Crystal record: CsErSe4 (P4/nbm)

The starting structure is that of CsGdTe4 (P4/nbm), with Gd replaced by Er and Te replaced by Se.

PBEsol: plane-wave DFT, gave the structure
MACE-MPA-0: machine-learned potential, relaxed for itself

Computing times, on virtual CPUs of a shared Intel Xeon (Granite Rapids) server
Method | k-points | One run
PBEsol | 6×6×4 | 57 s on 16 CPUs
HSEsol | 3×3×2 | 5.8 min on 6 CPUs
MACE-MPA-0 | n/a | under 1 s on 1 CPU
One run is the wall time to compute the 12-atom cell from scratch, at fixed geometry with those k-points, plus any analysis of its bands, orbitals and charges, which differs between methods.

The density of states is a broadened average over interpolated bands, and can be 20% or more from the value at the Fermi level itself. PBEsol: Without U the 4f levels lie too near the Fermi level. Bulk CsErSe4 was computed with parallel spins. At its relaxed geometry under PBEsol, the lower of two antiparallel starts ends about 20 meV per magnetic atom lower, so the moment, gap and stability given are not the ground state's.

The crystal is tetragonal (P4/nbm). Its primitive cell in POSCAR format:
CsErSe4
1.0
6.1337 0 0
0 6.1337 0
0 0 8.9888
Se Cs Er
8 2 2
Direct
0.3615 0.8615 0.3073
0.8615 0.6385 0.3073
0.1385 0.3615 0.3073
0.6385 0.1385 0.3073
0.1385 0.6385 0.6927
0.6385 0.8615 0.6927
0.3615 0.1385 0.6927
0.8615 0.3615 0.6927
0.5 0.5 0
0 0 0
0.5 0.5 0.5
0 0 0.5

Formation energy (eV/atom): PBEsol gives −1.154, MACE-MPA-0 gives −1.181
Spin moment per atom (μB): PBEsol gives 0.45
Volume per atom (Å³): PBEsol gives 28.18, MACE-MPA-0 gives 29.65
Bulk modulus (GPa): MACE-MPA-0 gives 38
Density of states within 0.4 eV of E_F (states/eV per atom): PBEsol gives 0.89

It has no band gap in PBEsol, and the states at the Fermi level are mainly Er f.

At 0 K, MACE-MPA-0 finds no imaginary vibration in a supercell of 48 atoms.